Relaxed structures: MgMoN2

In MgMoN2, one Mo atom in 8 was replaced by Na, Zr or Au. All runs used one cell of 32 atoms, in which the atoms and the lattice relaxed.

MgMoN2 (P63/mmc), relaxed in BEEF-vdW (VASP):
{"group": "P6_3/mmc", "cell": {"a": 2.93, "c": 10.6}, "sites": [["Mg", "2a", 0, 0, 0], ["Mo", "2c", "1/3", "2/3", 0.25], ["N", "4f", "1/3", "2/3", 0.6273]]}

Na substituting for Mo in MgMoN2 (P63/mmc), 1 in 8, spin-polarized, relaxed in r2SCAN (our DFT code):
{"group": "P-6m2", "cell": {"a": 5.888, "c": 10.453}, "sites": [["Mg", "2h", "1/3", "2/3", 0.2547], ["Mg", "6n", 0.3319, 0.1659, 0.2453], ["Mo", "1f", "2/3", "1/3", 0.5], ["Mo", "3j", 0.0177, 0.5089, 0], ["Mo", "3k", 0.1664, 0.3328, 0.5], ["N", "2g", 0, 0, 0.3767], ["N", "2i", "2/3", "1/3", 0.1189], ["N", "6n", 0.1779, 0.3559, 0.1241], ["N", "6n", 0.5011, 0.0022, 0.3783], ["Na", "1a", 0, 0, 0]]}

Na substituting for Mo in MgMoN2 (P63/mmc), 1 in 8, spin-polarized, relaxed in PBEsol (our DFT code):
{"group": "P-6m2", "cell": {"a": 5.864, "c": 10.441}, "sites": [["Mg", "2h", "1/3", "2/3", 0.2551], ["Mg", "6n", 0.3317, 0.1659, 0.2451], ["Mo", "1f", "2/3", "1/3", 0.5], ["Mo", "3j", 0.0163, 0.5082, 0], ["Mo", "3k", 0.1664, 0.3327, 0.5], ["N", "2g", 0, 0, 0.3777], ["N", "2i", "2/3", "1/3", 0.1181], ["N", "6n", 0.178, 0.356, 0.124], ["N", "6n", 0.5012, 0.0023, 0.3791], ["Na", "1a", 0, 0, 0]]}

Na substituting for Mo in MgMoN2 (P63/mmc), 1 in 8, spin-polarized, relaxed in BEEF-vdW (VASP):
{"group": "P-6m2", "cell": {"a": 5.933, "c": 10.534}, "sites": [["Mg", "2h", "1/3", "2/3", 0.2551], ["Mg", "6n", 0.3323, 0.1662, 0.2456], ["Mo", "1f", "2/3", "1/3", 0.5], ["Mo", "3j", 0.0179, 0.509, 0], ["Mo", "3k", 0.1664, 0.3327, 0.5], ["N", "2g", 0, 0, 0.3765], ["N", "2i", "2/3", "1/3", 0.1191], ["N", "6n", 0.1781, 0.3562, 0.1245], ["N", "6n", 0.5012, 0.0023, 0.3781], ["Na", "1a", 0, 0, 0]]}

Na substituting for Mo in MgMoN2 (P63/mmc), 1 in 8, spin-polarized, relaxed in r2SCAN+D3(BJ) (our DFT code):
{"group": "P-6m2", "cell": {"a": 5.864, "c": 10.406}, "sites": [["Mg", "2h", "1/3", "2/3", 0.2548], ["Mg", "6n", 0.3317, 0.1659, 0.2453], ["Mo", "1f", "2/3", "1/3", 0.5], ["Mo", "3j", 0.0172, 0.5086, 0], ["Mo", "3k", 0.1664, 0.3328, 0.5], ["N", "2g", 0, 0, 0.3764], ["N", "2i", "2/3", "1/3", 0.1192], ["N", "6n", 0.1776, 0.3553, 0.1244], ["N", "6n", 0.5011, 0.0022, 0.3779], ["Na", "1a", 0, 0, 0]]}

Zr substituting for Mo in MgMoN2 (P63/mmc), 1 in 8, relaxed in r2SCAN (our DFT code):
{"group": "P-6m2", "cell": {"a": 5.891, "c": 10.504}, "sites": [["Mg", "2h", "1/3", "2/3", 0.2489], ["Mg", "6n", 0.3338, 0.1669, 0.2479], ["Mo", "1f", "2/3", "1/3", 0.5], ["Mo", "3j", 0.004, 0.502, 0], ["Mo", "3k", 0.1665, 0.3331, 0.5], ["N", "2g", 0, 0, 0.3788], ["N", "2i", "2/3", "1/3", 0.1211], ["N", "6n", 0.1714, 0.3428, 0.1246], ["N", "6n", 0.5004, 0.0008, 0.3789], ["Zr", "1a", 0, 0, 0]]}

Zr substituting for Mo in MgMoN2 (P63/mmc), 1 in 8, relaxed in PBEsol (our DFT code):
{"group": "P-6m2", "cell": {"a": 5.868, "c": 10.483}, "sites": [["Mg", "2h", "1/3", "2/3", 0.2492], ["Mg", "6n", 0.3337, 0.1668, 0.2476], ["Mo", "1f", "2/3", "1/3", 0.5], ["Mo", "3j", 0.004, 0.502, 0], ["Mo", "3k", 0.1665, 0.333, 0.5], ["N", "2g", 0, 0, 0.3795], ["N", "2i", "2/3", "1/3", 0.1204], ["N", "6n", 0.1717, 0.3433, 0.1239], ["N", "6n", 0.5004, 0.0008, 0.3796], ["Zr", "1a", 0, 0, 0]]}

Zr substituting for Mo in MgMoN2 (P63/mmc), 1 in 8, relaxed in BEEF-vdW (VASP):
{"group": "P-6m2", "cell": {"a": 5.931, "c": 10.579}, "sites": [["Mg", "2h", "1/3", "2/3", 0.2486], ["Mg", "6n", 0.3338, 0.1669, 0.2479], ["Mo", "1f", "2/3", "1/3", 0.5], ["Mo", "3j", 0.0039, 0.502, 0], ["Mo", "3k", 0.1665, 0.3331, 0.5], ["N", "2g", 0, 0, 0.3785], ["N", "2i", "2/3", "1/3", 0.1214], ["N", "6n", 0.1712, 0.3425, 0.1247], ["N", "6n", 0.5004, 0.0008, 0.3787], ["Zr", "1a", 0, 0, 0]]}

Zr substituting for Mo in MgMoN2 (P63/mmc), 1 in 8, relaxed in r2SCAN+D3(BJ) (our DFT code):
{"group": "P-6m2", "cell": {"a": 5.868, "c": 10.455}, "sites": [["Mg", "2h", "1/3", "2/3", 0.2491], ["Mg", "6n", 0.3338, 0.1669, 0.2479], ["Mo", "1f", "2/3", "1/3", 0.5], ["Mo", "3j", 0.0039, 0.502, 0], ["Mo", "3k", 0.1665, 0.333, 0.5], ["N", "2g", 0, 0, 0.3784], ["N", "2i", "2/3", "1/3", 0.1215], ["N", "6n", 0.1714, 0.3428, 0.125], ["N", "6n", 0.5004, 0.0008, 0.3785], ["Zr", "1a", 0, 0, 0]]}

Au substituting for Mo in MgMoN2 (P63/mmc), 1 in 8, spin-polarized, relaxed in r2SCAN (our DFT code):
{"group": "P3m1", "cell": {"a": 5.894, "c": 10.541}, "sites": [["Au", "1a", 0, 0, 0.2097], ["Mg", "1b", "1/3", "2/3", 0.5064], ["Mg", "1b", "1/3", "2/3", 0.9896], ["Mg", "3d", 0.329, 0.1645, 0.4971], ["Mg", "3d", 0.3398, 0.1699, 0.9999], ["Mo", "1c", "2/3", "1/3", 0.7495], ["Mo", "3d", 0.0107, 0.5054, 0.2568], ["Mo", "3d", 0.1662, 0.3325, 0.7504], ["N", "1a", 0, 0, 0.6285], ["N", "1a", 0, 0, 0.8747], ["N", "1c", "2/3", "1/3", 0.1331], ["N", "1c", "2/3", "1/3", 0.3741], ["N", "3d", 0.1775, 0.3551, 0.3778], ["N", "3d", 0.185, 0.3701, 0.1262], ["N", "3d", 0.5009, 0.0018, 0.6291], ["N", "3d", 0.5013, 0.0027, 0.8717]]}

Au substituting for Mo in MgMoN2 (P63/mmc), 1 in 8, spin-polarized, relaxed in PBEsol (our DFT code):
{"group": "P3m1", "cell": {"a": 5.869, "c": 10.529}, "sites": [["Au", "1a", 0, 0, 0.2103], ["Mg", "1b", "1/3", "2/3", 0.5065], ["Mg", "1b", "1/3", "2/3", 0.9892], ["Mg", "3d", 0.3289, 0.1644, 0.4972], ["Mg", "3d", 0.3396, 0.1698, 0.9999], ["Mo", "1c", "2/3", "1/3", 0.7494], ["Mo", "3d", 0.0094, 0.5047, 0.2569], ["Mo", "3d", 0.1662, 0.3325, 0.7504], ["N", "1a", 0, 0, 0.6294], ["N", "1a", 0, 0, 0.8739], ["N", "1c", "2/3", "1/3", 0.1338], ["N", "1c", "2/3", "1/3", 0.3737], ["N", "3d", 0.1772, 0.3544, 0.3773], ["N", "3d", 0.1848, 0.3697, 0.1266], ["N", "3d", 0.5009, 0.0017, 0.6297], ["N", "3d", 0.5014, 0.0027, 0.8709]]}

Au substituting for Mo in MgMoN2 (P63/mmc), 1 in 8, spin-polarized, relaxed in BEEF-vdW (VASP):
{"group": "P3m1", "cell": {"a": 5.941, "c": 10.616}, "sites": [["Au", "1a", 0, 0, 0.2118], ["Mg", "1b", "1/3", "2/3", 0.5067], ["Mg", "1b", "1/3", "2/3", 0.9887], ["Mg", "3d", 0.3295, 0.1647, 0.497], ["Mg", "3d", 0.3396, 0.1698, 0.0002], ["Mo", "1c", "2/3", "1/3", 0.7494], ["Mo", "3d", 0.011, 0.5055, 0.2568], ["Mo", "3d", 0.1662, 0.3324, 0.7504], ["N", "1a", 0, 0, 0.6282], ["N", "1a", 0, 0, 0.875], ["N", "1c", "2/3", "1/3", 0.1329], ["N", "1c", "2/3", "1/3", 0.3744], ["N", "3d", 0.1778, 0.3556, 0.3781], ["N", "3d", 0.1853, 0.3706, 0.1255], ["N", "3d", 0.501, 0.0019, 0.6289], ["N", "3d", 0.5015, 0.003, 0.8717]]}

Au substituting for Mo in MgMoN2 (P63/mmc), 1 in 8, spin-polarized, relaxed in r2SCAN+D3(BJ) (our DFT code):
{"group": "P3m1", "cell": {"a": 5.871, "c": 10.493}, "sites": [["Au", "1a", 0, 0, 0.2103], ["Mg", "1b", "1/3", "2/3", 0.5064], ["Mg", "1b", "1/3", "2/3", 0.9895], ["Mg", "3d", 0.3289, 0.1645, 0.4972], ["Mg", "3d", 0.3397, 0.1698, 0], ["Mo", "1c", "2/3", "1/3", 0.7495], ["Mo", "3d", 0.0102, 0.5051, 0.2567], ["Mo", "3d", 0.1662, 0.3324, 0.7504], ["N", "1a", 0, 0, 0.6282], ["N", "1a", 0, 0, 0.8752], ["N", "1c", "2/3", "1/3", 0.1327], ["N", "1c", "2/3", "1/3", 0.3745], ["N", "3d", 0.1773, 0.3546, 0.3781], ["N", "3d", 0.1848, 0.3695, 0.1257], ["N", "3d", 0.5009, 0.0018, 0.6287], ["N", "3d", 0.5014, 0.0027, 0.872]]}
